PbCo2F6 (P-31m)

The starting structure is a calculated one from the Alexandria database (agm005678409).

Method
The geometry is from r2SCAN (VASP, 520 eV cutoff) under symmetry constraints. Single-point runs followed with the hybrid HSE06 (VASP). Values from PBEsol (VASP) follow a separate relaxation.

Computing times, on virtual CPUs of a shared Intel Xeon server
Method | k-points | One run
r2SCAN (VASP) | 6×6×6 | not given
r2SCAN (GPAW) | 6×6×6 | 3.2 min on 8 CPUs
PBEsol (VASP) | 6×6×6 | not given
MS-PBEl (VASP) | 6×6×6 | not given
r2SCAN+SOC (VASP) | 6×6×6 | not given
r2SCAN+rVV10 (VASP) | 6×6×6 | not given
HSE06 (VASP) | 6×6×6 | not given
PBEsol+DMFT (w2dynamics) | 8×8×8 | not given
One run is the wall time to compute the 9-atom cell from scratch, at fixed geometry with those k-points, plus any analysis of its bands, orbitals and charges, which differs between methods. HSE06 (VASP) takes its exact exchange from every second k-point along each axis. DMFT's k-points and times are for primitive cells, which can have fewer atoms, and one run covers its bands and all the iterations of its loop.

Spin-orbit coupling is left out of the properties listed below, though the crystal holds Pb. Bulk PbCo2F6 was computed with parallel spins. At its relaxed geometry under PBEsol, one antiparallel start ends about 35 meV per magnetic atom higher, and no other order was tried.

Structure
The crystal is trigonal (P-31m). Its primitive cell in POSCAR format:
PbCo2F6
1.0
5.3764 0 0
-2.6882 4.6561 0
0 0 5.2138
F Co Pb
6 2 1
Direct
0.3614 0 0.2908
0.6386 0 0.7092
0 0.3614 0.2908
0 0.6386 0.7092
0.6386 0.6386 0.2908
0.3614 0.3614 0.7092
0.3333 0.6667 0.5
0.6667 0.3333 0.5
0 0 0

Co has 6 F at 2.04 Å; Pb has 6 F at 2.46 Å.

Properties
Method | Band gap (eV) | Formation energy (eV/atom) | Spin moment per atom (μB) | Volume per atom (Å³)
r2SCAN | 1.80 | −2.359 | 0.67 | 14.50
HSE06 | 4.90 | n/a | 0.67 | n/a
PBEsol | 0.29 | −1.872 | 0.67 | 14.26

In r2SCAN the valence edge is mainly Co d; the conduction edge is mainly Co d. TASK in the program GPAW has no result, as it didn't converge within the allowed steps. The Bethe-Salpeter method HSE06+BSE in the program VASP has no result, as its attraction between an electron and a hole came out nearly as large as the gap, or larger. Dynamical mean-field theory (PBEsol+DMFT in w2dynamics; U = 8.1 eV and J = 0.88 eV on Co d; a static U of 12 eV on F p) describes the paramagnet at 600 K. Such results depend on U and J, and a gap is typically 0.6 eV off. The paramagnet is an insulator, whose states are 90% Co d just below the gap and 73% just above. It has a gap of about 6.2 eV and unscreened d moments of up to 2.9 μB.

Stability
At 0 K, the machine-learned potential SevenNet-l3i5 finds no imaginary vibration in a supercell of 72 atoms.